Relaxed structures: Mg2FeH6

In Mg2FeH6, every H atom was replaced by F, Cl or Br. Each began in the structure of Mg2FeH6, and the atoms and the lattice relaxed within its symmetry.

Mg2FeH6 (Fm-3m), relaxed in r2SCAN (VASP):
{"group": "Fm-3m", "cell": {"a": 6.345}, "sites": [["Fe", "4a", 0, 0, 0], ["H", "24e", 0, 0, 0.2437], ["Mg", "8c", 0.25, 0.25, 0.25]]}

Mg2FeF6 (Fm-3m), spin-polarized, unstable to distortion according to a learned potential, relaxed in PBEsol (Quantum ESPRESSO):
{"group": "Fm-3m", "cell": {"a": 7.448}, "sites": [["F", "24e", 0, 0, 0.2583], ["Fe", "4a", 0, 0, 0], ["Mg", "8c", 0.25, 0.25, 0.25]]}

Mg2FeCl6 (Fm-3m), spin-polarized, unstable to distortion according to a learned potential, relaxed in PBEsol (Quantum ESPRESSO) (doubtful):
{"group": "Fm-3m", "cell": {"a": 8.918}, "sites": [["Cl", "24e", 0, 0, 0.2452], ["Fe", "4a", 0, 0, 0], ["Mg", "8c", 0.25, 0.25, 0.25]]}

Mg2FeBr6 (Fm-3m), spin-polarized, unstable to distortion according to a learned potential, relaxed in PBEsol (Quantum ESPRESSO) (doubtful):
{"group": "Fm-3m", "cell": {"a": 9.533}, "sites": [["Br", "24e", 0, 0, 0.2451], ["Fe", "4a", 0, 0, 0], ["Mg", "8c", 0.25, 0.25, 0.25]]}
